Relaxed structures from a DFT study of Al on Mo's site in MoS2 (R3m)

They can include metastable forms and reference structures, such as a clean host or a free molecule. Learned potentials proposed many of the starting structures, and made any amorphous part.

A periodic cell (AlMo15S32, charge -1), relaxed in r2SCAN+rVV10:
48
Lattice="6.3508 -3.6667 -6.1949 0 7.3333 -6.1949 6.3508 3.6667 6.1949" pbc="T T T"
S 4.768 0.956 -7.767
S 7.942 0.957 -7.766
S 6.354 3.678 -7.757
S 6.354 -1.762 -7.732
S 1.608 6.394 -7.723
S 11.101 6.393 -7.729
Mo 7.946 -0.85 -6.202
Mo 4.763 -0.85 -6.203
Mo 3.191 1.838 -6.197
Mo 9.518 1.84 -6.196
Mo 6.354 1.854 -6.2
Mo 1.622 4.534 -6.196
Mo 4.768 4.58 -6.199
Mo 7.94 4.581 -6.2
Mo 3.236 7.322 -6.194
Mo 9.471 7.321 -6.2
S 6.354 -1.765 -4.672
S 1.61 6.396 -4.668
S 11.1 6.398 -4.671
S 4.771 0.956 -4.63
S 7.939 0.956 -4.63
S 3.196 3.653 -4.632
S 6.355 3.681 -4.642
S 9.514 3.656 -4.632
S 4.782 6.409 -4.637
S 7.929 6.41 -4.639
S 4.78 -0.922 -1.56
S 7.925 -0.924 -1.563
S 6.353 1.833 -1.55
S 9.545 1.828 -1.551
S 4.765 4.579 -1.55
S 7.945 4.578 -1.551
S 3.167 7.32 -1.566
S 9.542 7.32 -1.566
S 3.163 1.827 -1.548
S 6.356 7.329 -1.548
Mo 6.354 -0.002 -0.002
Mo 4.754 2.743 0.001
Mo 7.953 2.742 0
Mo 6.355 5.496 0.001
Mo 4.737 8.201 -0.003
Al 6.352 10.988 -0.003
S 3.159 1.831 1.545
S 9.549 1.828 1.541
S 6.354 7.332 1.546
S 6.355 1.835 1.55
S 4.764 4.58 1.553
S 7.946 4.579 1.553

A periodic cell (AlMo15S32, charge -1, atomic moments summing to 1.7 μB), relaxed in r2SCAN+rVV10:
48
Lattice="6.3508 -3.6667 -6.1949 0 7.3333 -6.1949 6.3508 3.6667 6.1949" pbc="T T T"
S 4.767 0.961 -7.768
S 7.944 0.958 -7.767
S 6.354 3.675 -7.753
S 6.353 -1.77 -7.736
S 1.599 6.409 -7.728
S 11.106 6.409 -7.73
Mo 4.758 -0.832 -6.201
Mo 7.955 -0.837 -6.2
Mo 3.188 1.845 -6.199
Mo 6.355 1.848 -6.2
Mo 9.522 1.845 -6.198
Mo 4.768 4.582 -6.199
Mo 7.94 4.584 -6.199
Mo 3.229 7.302 -6.195
Mo 9.472 7.296 -6.198
S 6.352 -1.77 -4.666
S 1.6 6.408 -4.663
S 11.105 6.41 -4.665
S 4.768 0.96 -4.629
S 7.943 0.957 -4.629
S 3.184 3.662 -4.633
S 6.354 3.676 -4.644
S 9.525 3.662 -4.634
S 4.784 6.407 -4.633
S 7.923 6.405 -4.631
S 4.783 -0.925 -1.565
S 7.922 -0.927 -1.569
S 6.355 1.832 -1.558
S 4.765 4.575 -1.554
S 7.946 4.576 -1.554
S 3.175 7.328 -1.565
S 6.354 7.312 -1.56
S 9.534 7.329 -1.566
S 3.163 1.829 -1.543
S 9.548 1.827 -1.541
Mo 6.355 0.001 -0.002
Mo 4.766 2.742 -0.001
Mo 7.944 2.743 -0.001
Mo 6.356 5.49 -0.001
Mo 4.766 8.194 -0.003
Mo 7.944 8.197 -0.002
Al 6.352 10.995 -0.002
S 3.161 1.832 1.539
S 9.55 1.828 1.535
S 6.356 1.834 1.557
S 4.764 4.575 1.553
S 7.948 4.576 1.553
S 6.353 7.313 1.556

A periodic cell (AlMo15S32, charge +1), relaxed in r2SCAN+rVV10:
48
Lattice="6.3508 -3.6667 -6.1949 0 7.3333 -6.1949 6.3508 3.6667 6.1949" pbc="T T T"
S 4.777 0.947 -7.752
S 3.229 3.649 -7.766
S 6.369 3.677 -7.752
S 6.349 -1.786 -7.733
S 1.643 6.383 -7.738
S 11.084 6.398 -7.728
Mo 4.769 -0.87 -6.193
Mo 3.188 1.84 -6.194
Mo 6.369 1.85 -6.193
Mo 1.702 4.573 -6.199
Mo 4.785 4.585 -6.197
Mo 7.949 4.594 -6.195
Mo 11.044 4.555 -6.193
Al 0.011 7.315 -6.196
S 6.351 -1.801 -4.668
S 1.646 6.386 -4.657
S 7.963 0.937 -4.636
S 4.776 0.95 -4.632
S 3.228 3.653 -4.625
S 6.369 3.682 -4.637
S 9.507 3.652 -4.628
S 4.792 6.428 -4.638
S 7.927 6.422 -4.622
S 11.072 6.391 -4.65
S 4.795 -0.91 -1.56
S 7.927 -0.914 -1.571
S 3.192 1.848 -1.567
S 6.37 1.846 -1.552
S 9.54 1.835 -1.557
S 1.612 4.603 -1.557
S 4.791 4.594 -1.557
S 7.953 4.597 -1.559
S 3.159 7.319 -1.565
S 6.357 7.381 -1.533
Mo 3.244 0.026 -0.006
Mo 6.367 0.009 0
Mo 9.45 0.017 -0.004
Mo 1.622 2.776 0
Mo 4.769 2.757 -0.003
Mo 7.969 2.764 0.001
Mo 3.196 5.504 0
Mo 6.375 5.519 -0.004
S 6.367 1.847 1.55
S 6.359 7.387 1.529
S 3.193 1.847 1.56
S 9.537 1.836 1.558
S 4.794 4.594 1.556
S 7.949 4.6 1.561

A periodic cell (AlMo15S32, charge +1, atomic moments summing to 1.7 μB), relaxed in r2SCAN+rVV10:
48
Lattice="6.3508 -3.6667 -6.1949 0 7.3333 -6.1949 6.3508 3.6667 6.1949" pbc="T T T"
S 4.762 0.956 -7.761
S 7.946 0.956 -7.761
S 6.352 3.677 -7.751
S 6.355 -1.775 -7.73
S 1.608 6.405 -7.728
S 11.097 6.403 -7.733
Mo 4.766 -0.845 -6.2
Mo 7.946 -0.846 -6.199
Mo 3.177 1.835 -6.196
Mo 6.355 1.849 -6.195
Mo 1.632 4.541 -6.197
Mo 11.076 4.54 -6.2
Mo 4.765 4.583 -6.198
Mo 7.944 4.583 -6.199
Mo 3.245 7.307 -6.198
Mo 9.463 7.305 -6.204
S 6.354 -1.778 -4.669
S 1.613 6.403 -4.662
S 11.094 6.402 -4.665
S 4.761 0.954 -4.631
S 7.948 0.954 -4.63
S 3.192 3.654 -4.63
S 6.354 3.681 -4.642
S 9.517 3.655 -4.631
S 4.788 6.411 -4.631
S 7.923 6.41 -4.632
S 4.786 -0.923 -1.569
S 7.919 -0.925 -1.571
S 6.354 1.838 -1.559
S 9.547 1.828 -1.55
S 4.769 4.576 -1.557
S 7.939 4.577 -1.557
S 3.166 7.319 -1.569
S 6.355 7.334 -1.551
S 9.54 7.321 -1.568
S 3.162 1.827 -1.547
Al 0.004 0 0.002
Mo 6.355 0.009 -0.003
Mo 4.76 2.742 -0.001
Mo 7.951 2.742 -0.003
Mo 3.182 5.501 -0.002
Mo 6.355 5.494 -0.002
S 3.163 1.829 1.544
S 9.549 1.826 1.539
S 6.354 7.336 1.545
S 6.356 1.837 1.555
S 4.77 4.577 1.556
S 7.939 4.576 1.555

A periodic cell (AlMo15S32, charge +3), relaxed in r2SCAN+rVV10:
48
Lattice="6.3508 -3.6667 -6.1949 0 7.3333 -6.1949 6.3508 3.6667 6.1949" pbc="T T T"
S 4.754 0.952 -7.756
S 6.352 3.671 -7.752
S 6.352 -1.77 -7.742
S 3.187 3.653 -7.747
S 1.619 6.411 -7.734
S 11.09 6.414 -7.731
Al 6.349 -3.641 -6.185
Mo 4.761 -0.849 -6.197
Mo 7.944 -0.849 -6.197
Mo 6.353 1.841 -6.193
Mo 1.632 4.558 -6.194
Mo 4.772 4.584 -6.194
Mo 7.934 4.584 -6.194
Mo 11.073 4.558 -6.195
Mo 3.245 7.292 -6.202
Mo 9.459 7.293 -6.2
S 6.352 -1.782 -4.656
S 1.627 6.404 -4.651
S 4.751 0.951 -4.634
S 7.954 0.951 -4.635
S 9.518 3.65 -4.641
S 3.187 3.651 -4.641
S 6.352 3.673 -4.634
S 4.793 6.413 -4.622
S 7.912 6.412 -4.622
S 11.075 6.402 -4.649
S 4.794 -0.924 -1.573
S 7.911 -0.925 -1.572
S 3.159 1.828 -1.551
S 6.352 1.836 -1.571
S 1.598 4.619 -1.562
S 4.773 4.569 -1.568
S 7.931 4.569 -1.567
S 3.166 7.321 -1.553
S 6.352 7.34 -1.552
S 9.544 1.829 -1.55
Mo 6.353 0.018 0.001
Mo 4.765 2.736 -0.007
Mo 7.941 2.736 -0.005
Mo 3.198 5.489 -0.003
Mo 6.352 5.505 -0.009
Mo 9.507 5.49 -0.002
S 3.164 1.829 1.543
S 9.541 1.83 1.544
S 6.351 7.336 1.546
S 6.352 1.839 1.564
S 4.779 4.569 1.557
S 7.925 4.569 1.558

A periodic cell (AlMo15S32, atomic moments summing to 0.8 μB), relaxed in r2SCAN+rVV10:
48
Lattice="6.3508 -3.6667 -6.1949 0 7.3333 -6.1949 6.3508 3.6667 6.1949" pbc="T T T"
S 4.764 0.95 -7.762
S 3.199 3.655 -7.764
S 6.353 3.675 -7.751
S 6.349 -1.79 -7.731
S 1.604 6.401 -7.726
S 11.098 6.403 -7.72
Mo 4.756 -0.854 -6.198
Mo 7.955 -0.86 -6.201
Mo 3.181 1.837 -6.196
Mo 6.354 1.845 -6.197
Mo 1.645 4.541 -6.195
Mo 11.065 4.539 -6.192
Mo 4.77 4.585 -6.197
Mo 7.935 4.585 -6.194
Mo 3.24 7.322 -6.2
Mo 6.354 7.331 -6.195
Mo 9.46 7.316 -6.193
S 6.351 -1.799 -4.675
S 1.606 6.402 -4.667
S 11.092 6.4 -4.661
S 4.765 0.948 -4.63
S 7.943 0.943 -4.633
S 3.201 3.653 -4.626
S 6.352 3.674 -4.64
S 9.505 3.652 -4.625
S 4.78 6.414 -4.63
S 7.919 6.411 -4.624
S 4.783 -0.92 -1.568
S 7.921 -0.922 -1.566
S 3.173 1.835 -1.551
S 6.355 1.834 -1.555
S 1.593 4.615 -1.566
S 4.769 4.584 -1.555
S 7.939 4.583 -1.555
S 3.157 7.323 -1.565
S 9.535 1.83 -1.544
S 6.351 7.344 -1.541
Mo 4.767 2.749 -0.001
Mo 7.942 2.751 0.001
Mo 3.176 5.503 0
Mo 6.355 5.498 0.002
Al 6.352 10.992 -0.003
S 3.171 1.835 1.543
S 9.537 1.832 1.546
S 6.354 7.344 1.545
S 6.354 1.834 1.556
S 4.769 4.581 1.558
S 7.941 4.582 1.559

A periodic cell (AlMo15S32, atomic moments summing to 2.5 μB), relaxed in r2SCAN+rVV10:
48
Lattice="6.3508 -3.6667 -6.1949 0 7.3333 -6.1949 6.3508 3.6667 6.1949" pbc="T T T"
S 4.764 0.947 -7.763
S 3.197 3.655 -7.764
S 6.354 3.672 -7.753
S 6.354 -1.785 -7.738
S 1.615 6.405 -7.731
S 11.095 6.405 -7.732
Mo 4.749 -0.855 -6.198
Mo 7.959 -0.854 -6.198
Mo 3.18 1.838 -6.199
Mo 6.354 1.843 -6.199
Mo 1.635 4.543 -6.197
Mo 11.074 4.543 -6.198
Mo 4.77 4.585 -6.198
Mo 7.938 4.584 -6.198
Mo 3.244 7.317 -6.197
Mo 9.465 7.317 -6.198
S 6.354 -1.789 -4.663
S 1.618 6.402 -4.659
S 11.09 6.402 -4.659
S 4.763 0.948 -4.632
S 7.946 0.948 -4.632
S 3.197 3.655 -4.631
S 6.354 3.673 -4.643
S 9.512 3.655 -4.631
S 4.789 6.41 -4.627
S 7.921 6.41 -4.627
S 4.788 -0.924 -1.571
S 7.921 -0.924 -1.571
S 6.354 1.833 -1.559
S 1.594 4.614 -1.568
S 4.769 4.58 -1.56
S 7.939 4.58 -1.559
S 3.161 7.322 -1.569
S 3.173 1.833 -1.548
S 9.535 1.833 -1.549
S 6.355 7.338 -1.55
Al 0.002 -0.001 0
Mo 6.354 0 -0.002
Mo 4.768 2.749 -0.002
Mo 7.941 2.749 -0.002
Mo 3.178 5.505 -0.004
Mo 6.354 5.499 -0.004
S 3.173 1.834 1.544
S 9.536 1.834 1.544
S 6.354 7.34 1.543
S 6.354 1.834 1.556
S 4.77 4.581 1.555
S 7.939 4.581 1.555

A periodic cell (AlMo15S32, charge +2, atomic moments summing to 0.8 μB), relaxed in r2SCAN+rVV10:
48
Lattice="6.3508 -3.6667 -6.1949 0 7.3333 -6.1949 6.3508 3.6667 6.1949" pbc="T T T"
S 4.771 0.972 -7.757
S 3.192 3.664 -7.755
S 6.364 3.681 -7.75
S 6.363 -1.753 -7.736
S 1.618 6.417 -7.734
S 11.108 6.418 -7.738
Al 6.359 -3.63 -6.195
Mo 4.781 -0.821 -6.197
Mo 7.959 -0.826 -6.196
Mo 3.179 1.839 -6.194
Mo 6.365 1.856 -6.191
Mo 1.615 4.551 -6.196
Mo 4.777 4.587 -6.195
Mo 7.954 4.589 -6.197
Mo 3.243 7.287 -6.196
Mo 9.478 7.283 -6.203
S 6.363 -1.757 -4.66
S 1.619 6.416 -4.656
S 11.104 6.416 -4.659
S 4.768 0.969 -4.627
S 7.966 0.967 -4.629
S 3.192 3.664 -4.632
S 6.367 3.686 -4.637
S 9.54 3.665 -4.634
S 4.801 6.415 -4.629
S 7.93 6.412 -4.627
S 4.798 -0.919 -1.566
S 7.926 -0.922 -1.573
S 6.366 1.841 -1.568
S 1.612 4.635 -1.56
S 4.783 4.572 -1.559
S 7.951 4.573 -1.559
S 3.188 7.328 -1.562
S 6.364 7.322 -1.561
S 3.166 1.835 -1.54
S 9.568 1.831 -1.542
Mo 6.369 0.025 -0.001
Mo 4.779 2.739 0.001
Mo 7.954 2.74 0
Mo 3.204 5.506 0
Mo 6.368 5.495 -0.002
Mo 4.766 8.213 -0.004
S 3.167 1.837 1.542
S 9.569 1.83 1.536
S 6.368 1.841 1.568
S 4.787 4.572 1.56
S 7.949 4.572 1.56
S 6.362 7.323 1.556

A periodic cell (AlMo15S32, charge -3), relaxed in r2SCAN+rVV10:
48
Lattice="6.3508 -3.6667 -6.1949 0 7.3333 -6.1949 6.3508 3.6667 6.1949" pbc="T T T"
Al 6.353 3.673 -12.377
S 4.769 0.933 -7.75
S 6.352 -1.818 -7.701
S 7.934 0.933 -7.75
S 3.195 3.661 -7.749
S 6.351 3.668 -7.734
S 9.507 3.661 -7.748
S 1.588 6.414 -7.691
S 4.776 6.411 -7.742
S 7.928 6.411 -7.741
S 11.115 6.413 -7.691
Mo 4.732 -0.865 -6.178
Mo 7.973 -0.864 -6.178
Mo 3.206 1.847 -6.181
Mo 6.353 1.833 -6.183
Mo 9.5 1.847 -6.18
Mo 1.624 4.527 -6.179
Mo 11.08 4.527 -6.178
Mo 4.768 4.581 -6.181
Mo 7.937 4.58 -6.18
Mo 3.238 7.334 -6.175
Mo 6.353 7.308 -6.177
Mo 9.467 7.335 -6.175
S 6.352 -1.82 -4.658
S 1.589 6.41 -4.662
S 11.115 6.41 -4.661
S 4.771 0.934 -4.61
S 7.933 0.934 -4.61
S 3.197 3.658 -4.611
S 6.352 3.667 -4.629
S 9.507 3.658 -4.61
S 4.778 6.407 -4.612
S 7.927 6.407 -4.612
S 3.179 1.833 -1.527
S 6.351 1.829 -1.527
S 9.523 1.833 -1.527
S 4.758 4.588 -1.529
S 7.945 4.588 -1.53
S 6.351 7.335 -1.528
Mo 4.763 2.749 0.02
Mo 7.942 2.749 0.019
Mo 6.352 5.503 0.019
S 3.178 1.832 1.565
S 6.352 1.828 1.569
S 9.526 1.832 1.565
S 4.756 4.588 1.569
S 7.949 4.588 1.568
S 6.352 7.336 1.561

A periodic cell (AlMo15S32, charge -2, atomic moments summing to 0.9 μB), relaxed in r2SCAN+rVV10:
48
Lattice="6.3508 -3.6667 -6.1949 0 7.3333 -6.1949 6.3508 3.6667 6.1949" pbc="T T T"
S 4.771 0.951 -7.769
S 7.938 0.951 -7.769
S 3.196 3.658 -7.767
S 6.354 3.676 -7.753
S 6.354 -1.78 -7.725
S 1.601 6.4 -7.718
S 11.108 6.4 -7.721
Mo 4.751 -0.849 -6.2
Mo 7.956 -0.849 -6.2
Mo 3.201 1.847 -6.199
Mo 6.354 1.848 -6.201
Mo 9.507 1.848 -6.198
Mo 1.625 4.526 -6.196
Mo 4.767 4.583 -6.199
Mo 7.942 4.583 -6.2
Mo 3.242 7.327 -6.196
Mo 6.355 7.318 -6.197
Mo 9.467 7.328 -6.198
S 6.354 -1.782 -4.675
S 1.604 6.4 -4.671
S 11.106 6.401 -4.673
S 4.773 0.951 -4.628
S 7.936 0.952 -4.628
S 3.199 3.657 -4.628
S 6.355 3.678 -4.647
S 9.511 3.658 -4.628
S 4.782 6.409 -4.633
S 7.929 6.409 -4.634
S 4.781 -0.923 -1.565
S 7.928 -0.924 -1.565
S 3.163 7.325 -1.572
S 3.168 1.829 -1.548
S 6.354 1.831 -1.547
S 9.539 1.83 -1.549
S 4.761 4.585 -1.549
S 7.948 4.585 -1.549
S 6.354 7.331 -1.548
Mo 4.757 2.748 -0.001
Mo 7.951 2.748 -0.002
Mo 6.354 5.499 0
Mo 4.733 8.193 -0.002
Al 6.353 10.981 -0.002
S 3.167 1.83 1.544
S 6.355 1.832 1.545
S 9.541 1.83 1.542
S 4.758 4.585 1.549
S 7.95 4.584 1.549
S 6.354 7.333 1.545

A periodic cell (AlMo15S32, charge +1), relaxed in r2SCAN+rVV10:
48
Lattice="6.3508 -3.6667 -6.1949 0 7.3333 -6.1949 6.3508 3.6667 6.1949" pbc="T T T"
S 7.9 6.405 -7.76
S 6.34 -1.751 -7.721
S 4.76 0.982 -7.749
S 7.951 0.958 -7.747
S 6.346 3.68 -7.744
S 1.585 6.422 -7.718
S 11.082 6.421 -7.722
Al 6.332 -3.642 -6.178
Mo 4.783 -0.806 -6.188
Mo 7.964 -0.844 -6.184
Mo 3.168 1.845 -6.184
Mo 9.534 1.839 -6.184
Mo 6.355 1.858 -6.184
Mo 4.763 4.584 -6.187
Mo 7.929 4.587 -6.188
Mo 3.192 7.307 -6.18
Mo 9.451 7.258 -6.191
S 11.078 6.419 -4.651
S 6.339 -1.748 -4.646
S 4.76 0.981 -4.617
S 7.95 0.959 -4.618
S 3.171 3.671 -4.627
S 6.349 3.683 -4.627
S 9.529 3.668 -4.633
S 1.583 6.422 -4.647
S 4.772 6.422 -4.63
S 7.905 6.404 -4.613
S 6.361 1.84 -1.556
S 6.347 7.314 -1.554
S 4.768 -0.909 -1.543
S 3.161 1.849 -1.533
S 9.568 1.822 -1.52
S 4.773 4.572 -1.543
S 7.946 4.571 -1.548
S 3.177 7.329 -1.543
S 9.519 7.338 -1.545
Mo 6.355 0.024 0.01
Mo 4.778 2.738 0.013
Mo 7.946 2.741 0.013
Mo 6.365 5.491 0.01
Mo 4.782 8.2 0.006
Mo 7.935 8.236 0.01
S 9.567 1.82 1.539
S 6.364 1.839 1.581
S 3.161 1.851 1.561
S 4.776 4.573 1.569
S 7.946 4.572 1.572
S 6.344 7.317 1.572

A periodic cell (AlMo31S64, charge -1, atomic moments summing to 1.7 μB), relaxed in r2SCAN+rVV10:
96
Lattice="-12.7017 0 0 -6.3508 -11 0 -6.3508 -3.6667 12.3898" pbc="T T T"
Mo -12.702 -10.999 0
Mo -14.29 -8.251 0.001
Mo -11.113 -8.25 0.001
Mo -7.95 -8.157 0
Mo -4.75 -8.163 0
Mo -12.701 -5.504 0.002
Mo -9.519 -5.485 0
Mo -6.351 -5.481 0
Mo -3.182 -5.485 0.001
Mo -14.288 -2.795 0.002
Mo -11.116 -2.793 0.002
Mo -7.936 -2.746 0
Mo -4.765 -2.745 0
Al -12.704 -0.011 0.004
Mo -9.476 -0.027 0.001
Mo -3.232 -0.029 0
S -15.892 -9.167 1.541
S -9.509 -9.168 1.539
S -6.354 -9.124 1.524
S -11.106 -0.909 1.53
S -1.6 -0.909 1.53
S -12.701 -9.163 1.557
S -14.294 -6.417 1.554
S -11.11 -6.417 1.554
S -7.94 -6.372 1.571
S -4.761 -6.375 1.569
S -12.703 -3.677 1.56
S -9.525 -3.664 1.561
S -6.351 -3.656 1.555
S -3.178 -3.664 1.561
S -7.92 -0.923 1.565
S -4.785 -0.925 1.566
S -19.053 -10.993 4.637
S -15.877 -10.994 4.638
S -12.702 -10.994 4.639
S -9.527 -10.994 4.638
S -17.466 -8.242 4.638
S -14.291 -8.244 4.638
S -11.113 -8.244 4.638
S -7.939 -8.242 4.638
S -15.878 -5.492 4.639
S -12.702 -5.492 4.638
S -9.526 -5.492 4.639
S -6.351 -5.492 4.641
S -14.29 -2.742 4.638
S -11.114 -2.742 4.638
S -7.939 -2.743 4.64
S -4.764 -2.743 4.64
Mo -19.053 -12.826 6.193
Mo -15.877 -12.827 6.193
Mo -12.702 -12.826 6.195
Mo -9.527 -12.827 6.194
Mo -17.465 -10.076 6.192
Mo -14.29 -10.077 6.193
Mo -11.114 -10.077 6.193
Mo -7.939 -10.076 6.192
Mo -15.878 -7.326 6.193
Mo -12.702 -7.327 6.191
Mo -9.526 -7.326 6.193
Mo -6.351 -7.326 6.193
Mo -14.29 -4.576 6.193
Mo -11.114 -4.576 6.193
Mo -7.939 -4.576 6.195
Mo -4.763 -4.576 6.195
S -19.053 -10.992 7.747
S -15.878 -10.993 7.749
S -12.702 -10.993 7.749
S -9.527 -10.993 7.749
S -17.465 -8.243 7.748
S -14.29 -8.242 7.746
S -11.115 -8.243 7.746
S -7.939 -8.243 7.748
S -15.877 -5.492 7.749
S -12.702 -5.494 7.746
S -9.527 -5.492 7.749
S -14.29 -2.743 7.749
S -11.114 -2.743 7.749
S -6.351 -5.493 7.751
S -7.939 -2.743 7.751
S -4.764 -2.743 7.751
S -19.052 -12.828 10.835
S -20.644 -10.084 10.839
S -17.462 -10.084 10.839
S -14.291 -10.039 10.819
S -11.111 -10.042 10.821
S -19.053 -7.344 10.834
S -15.877 -7.329 10.831
S -12.702 -7.322 10.835
S -9.527 -7.33 10.831
S -14.272 -4.59 10.826
S -11.135 -4.591 10.824
S -22.242 -12.834 10.851
S -15.861 -12.835 10.851
S -12.704 -12.793 10.869
S -17.459 -4.575 10.866
S -7.948 -4.575 10.866

A periodic cell (AlMo31S64, atomic moments summing to 0.8 μB), relaxed in r2SCAN+rVV10:
96
Lattice="-12.7017 0 0 -6.3508 -11 0 -6.3508 -3.6667 12.3898" pbc="T T T"
Mo -14.29 -8.248 -0.001
Mo -11.113 -8.245 0
Mo -12.699 -5.497 0
Mo -9.526 -5.497 -0.001
Mo -3.178 -5.497 -0.001
Mo -11.061 -2.784 -0.001
Mo -1.638 -2.792 0.001
Mo -4.768 -2.749 0
Mo -6.352 0.001 -0.001
Mo -3.24 -0.017 0.001
Al -0.005 -0.005 0.001
S -15.881 -9.165 1.547
S -9.518 -9.169 1.543
S -6.356 -9.145 1.526
S -12.702 -3.654 1.543
S -11.101 -0.927 1.528
S -1.612 -0.928 1.533
S -12.7 -9.162 1.555
S -14.287 -6.414 1.555
S -11.115 -6.415 1.558
S -7.94 -6.388 1.564
S -4.762 -6.396 1.56
S -9.505 -3.678 1.565
S -6.35 -3.663 1.556
S -3.197 -3.679 1.566
S -7.923 -0.921 1.56
S -4.787 -0.923 1.566
S -19.053 -10.997 4.641
S -15.878 -10.998 4.641
S -12.702 -10.998 4.642
S -9.527 -10.998 4.641
S -17.466 -8.247 4.641
S -14.291 -8.248 4.641
S -11.113 -8.248 4.641
S -7.938 -8.247 4.641
S -15.878 -5.497 4.642
S -12.702 -5.495 4.641
S -9.526 -5.497 4.641
S -6.351 -5.497 4.643
S -14.291 -2.747 4.641
S -11.114 -2.747 4.641
S -7.939 -2.747 4.642
S -4.763 -2.747 4.643
Mo -19.053 -12.831 6.195
Mo -15.878 -12.831 6.195
Mo -12.702 -12.831 6.197
Mo -9.527 -12.831 6.196
Mo -17.465 -10.08 6.195
Mo -14.29 -10.082 6.195
Mo -11.115 -10.082 6.195
Mo -7.939 -10.081 6.195
Mo -15.878 -7.33 6.195
Mo -12.702 -7.331 6.193
Mo -9.526 -7.33 6.195
Mo -6.351 -7.33 6.195
Mo -14.291 -4.58 6.195
Mo -11.114 -4.58 6.195
Mo -7.939 -4.58 6.196
Mo -4.764 -4.58 6.196
S -19.053 -10.997 7.748
S -14.29 -8.247 7.747
S -11.115 -8.247 7.747
S -12.702 -5.498 7.747
S -9.527 -5.497 7.75
S -15.878 -10.997 7.75
S -12.703 -10.998 7.75
S -9.527 -10.997 7.75
S -17.466 -8.247 7.75
S -7.939 -8.247 7.75
S -15.878 -5.497 7.75
S -6.352 -5.497 7.751
S -14.29 -2.747 7.75
S -11.114 -2.748 7.75
S -7.939 -2.748 7.751
S -4.764 -2.747 7.752
S -22.23 -12.831 10.839
S -19.051 -12.828 10.834
S -15.87 -12.837 10.846
S -20.637 -10.08 10.835
S -17.466 -10.081 10.833
S -14.291 -10.054 10.824
S -11.112 -10.062 10.828
S -19.054 -7.321 10.848
S -15.856 -7.344 10.824
S -12.7 -7.329 10.832
S -9.546 -7.344 10.825
S -14.274 -4.587 10.828
S -11.136 -4.59 10.825
S -12.707 -12.81 10.859
S -17.454 -4.592 10.862
S -7.958 -4.591 10.863
Mo -14.296 -11.85 12.387
Mo -11.096 -11.865 12.387
Mo -12.702 -9.156 12.388
Mo -14.283 -6.417 12.388
Mo -15.825 -3.672 12.388

A periodic cell (AlMo31S64, charge -3), relaxed in r2SCAN+rVV10:
96
Lattice="-12.7017 0 0 -6.3508 -11 0 -6.3508 -3.6667 12.3898" pbc="T T T"
Mo -15.812 -10.999 0.007
Mo -9.591 -10.999 0.007
Al -6.351 -10.999 0.005
Mo -17.432 -8.194 0.007
Mo -14.289 -8.249 0.007
Mo -11.115 -8.249 0.007
Mo -7.972 -8.193 0.007
Mo -12.702 -5.501 0.006
Mo -9.507 -5.489 0.005
Mo -6.35 -5.497 0.004
Mo -3.194 -5.489 0.005
Mo -14.321 -2.807 0.007
Mo -11.081 -2.807 0.007
Mo -7.936 -2.751 0.005
Mo -4.765 -2.751 0.005
Mo -6.35 -0.021 0.005
S -6.352 -9.164 1.521
S -11.113 -0.918 1.521
S -1.589 -0.917 1.521
S -15.877 -9.166 1.552
S -12.702 -9.173 1.557
S -9.527 -9.166 1.552
S -14.295 -6.413 1.557
S -11.109 -6.413 1.556
S -7.936 -6.397 1.572
S -4.765 -6.398 1.573
S -12.702 -3.667 1.552
S -9.508 -3.674 1.573
S -6.35 -3.666 1.556
S -3.193 -3.674 1.573
S -7.923 -0.928 1.573
S -4.778 -0.928 1.573
S -19.053 -10.999 4.629
S -15.878 -11.001 4.634
S -12.702 -11.001 4.636
S -9.526 -11 4.634
S -17.466 -8.249 4.634
S -14.29 -8.25 4.635
S -11.113 -8.25 4.635
S -7.938 -8.249 4.634
S -15.878 -5.499 4.637
S -12.702 -5.498 4.635
S -9.525 -5.498 4.636
S -6.351 -5.498 4.638
S -7.938 -2.75 4.638
S -4.764 -2.75 4.638
S -14.29 -2.748 4.634
S -11.113 -2.749 4.634
Mo -17.466 -10.083 6.189
Mo -14.289 -10.084 6.191
Mo -11.115 -10.084 6.191
Mo -7.937 -10.084 6.189
Mo -15.878 -7.332 6.191
Mo -12.702 -7.333 6.19
Mo -9.526 -7.332 6.191
Mo -6.351 -7.333 6.191
Mo -14.291 -4.582 6.191
Mo -11.113 -4.583 6.191
Mo -7.938 -4.583 6.195
Mo -4.763 -4.583 6.195
Mo -12.702 -1.831 6.189
Mo -9.526 -1.833 6.191
Mo -6.351 -1.833 6.195
Mo -3.176 -1.833 6.191
S -19.053 -10.999 7.746
S -15.878 -10.999 7.747
S -12.702 -11 7.75
S -9.526 -10.999 7.747
S -17.465 -8.25 7.747
S -14.289 -8.249 7.746
S -11.115 -8.249 7.746
S -7.939 -8.25 7.747
S -12.702 -5.5 7.747
S -14.289 -2.749 7.747
S -11.115 -2.749 7.747
S -15.878 -5.499 7.75
S -9.526 -5.499 7.75
S -6.351 -5.5 7.753
S -7.939 -2.75 7.753
S -4.763 -2.75 7.753
S -19.053 -12.838 10.846
S -20.645 -10.081 10.846
S -17.46 -10.08 10.846
S -14.287 -10.065 10.828
S -11.116 -10.066 10.828
S -15.861 -7.339 10.828
S -12.701 -7.333 10.842
S -9.542 -7.34 10.828
S -14.276 -4.593 10.828
S -11.128 -4.593 10.828
S -22.227 -12.833 10.852
S -15.879 -12.832 10.852
S -12.703 -12.831 10.883
S -19.053 -7.334 10.852
S -17.465 -4.584 10.884
S -7.939 -4.583 10.884
